Crystal record: Al5SeP4 (R-3m)

Al5SeP4 was derived from Sc5SeS4 (R-3m) by replacing S by P, then replacing Sc by Al.

Method
The geometry is from r2SCAN (our DFT code, 500 eV cutoff) under symmetry constraints. Values from the machine-learned potential PET-MAD-S 1.6 follow a separate relaxation.

Computing times, on virtual CPUs of a shared Intel Xeon server
Method | k-points | One run
r2SCAN (our DFT code) | 9×9×9 | 1.9 min on 1 CPU
r2SCAN (VASP) | 9×9×9 | not given
HSE06 (our DFT code) | 9×9×9 | 64 s on 12 CPUs
PET-MAD-S 1.6 | n/a | under 1 s on 1 CPU
One run is the wall time to compute the 10-atom cell from scratch, at fixed geometry with those k-points, plus any analysis of its bands, orbitals and charges, which differs between methods.

The formation energy's elemental references include orthorhombic P. The density of states is a broadened average over interpolated bands, and can be 20% or more from the value at the Fermi level itself.

Properties
Property | r2SCAN | PET-MAD-S 1.6
Formation energy (eV/atom) | −0.469 | −0.496
Volume per atom (Å³) | 16.78 | 16.76
Bulk modulus (GPa) | n/a | 100
Density of states at E_F (states/eV per atom) | 0.12 | n/a

It has no band gap in r2SCAN. It has none in HSE06 either.

Stability
At 0 K, PET-MAD-S 1.6 finds no imaginary vibration in a supercell of 40 atoms.

Structure
{"space_group": "R-3m (No. 166, hexagonal axes)", "abc_angstrom": [3.616, 3.616, 44.449], "angles": [90, 90, 120], "sites": [["P", "6c", 0, 0, 0.0993], ["P", "6c", 0, 0, 0.3003], ["Al", "3a", 0, 0, 0], ["Al", "6c", 0, 0, 0.2055], ["Al", "6c", 0, 0, 0.3972], ["Se", "3b", 0, 0, 0.5]]}